Trigonal MgMn2SnO6 from first principles

The starting structure is a calculated one from the Alexandria database (agm004949052).

Method
VASP relaxed the cell in r2SCAN, with PBE PAW potentials (O, Mg, Mn_pv, Sn_d), a 520 eV cutoff, Gaussian smearing of 0.1 eV. That geometry also served for the hybrid HSE06 (VASP). A copy was also relaxed with PBEsol (VASP).

Computing times, on virtual CPUs of a shared Intel Xeon server
Method | k-points | One run
r2SCAN (VASP) | 8×8×8 | not given
r2SCAN (GPAW) | 8×8×8 | 21 min on 8 CPUs
PBEsol (VASP) | 8×8×8 | not given
MVS (VASP) | 8×8×8 | not given
HSE06 (VASP) | 5×5×5 | not given
One run is the wall time to compute the 10-atom cell from scratch, at fixed geometry with those k-points, plus any analysis of its bands, orbitals and charges, which differs between methods.

The formation energy's elemental references include antiferromagnetic fcc Mn. Bulk MgMn2SnO6 was computed with parallel spins. At its relaxed geometry under PBEsol, one antiparallel start ends about 40 meV per magnetic atom higher, and no other order was tried.

Structure
The crystal is trigonal (R3). Its primitive cell in fractional coordinates:
a, b, c = 5.533, 5.533, 5.533 Å; α, β, γ = 55.52°, 55.52°, 55.52°
O 0.1783 0.5923 0.8904
O 0.5923 0.8904 0.1783
O 0.8904 0.1783 0.5923
O 0.4211 0.0679 0.6883
O 0.0679 0.6883 0.4211
O 0.6883 0.4211 0.0679
Mg 0.999 0.999 0.999
Mn 0.7949 0.7949 0.7949
Mn 0.2872 0.2872 0.2872
Sn 0.4919 0.4919 0.4919

Properties
Band gap (eV): r2SCAN gives 0.25, HSE06 gives 0.99, PBEsol gives 0.00
Formation energy (eV/atom): r2SCAN gives −2.201, PBEsol gives −1.913
Spin moment per atom (μB): r2SCAN gives 0.80, HSE06 gives 0.80, PBEsol gives 0.80
Volume per atom (Å³): r2SCAN gives 10.73, PBEsol gives 10.61

The r2SCAN gap is so narrow that the bands may be crossed or inverted. PBEsol+DMFT in the program w2dynamics has no result, as it moved more charge than its fixed density allows.

Stability
At 0 K, the machine-learned potential MACE-MPA-0 finds no imaginary vibration in a supercell of 80 atoms.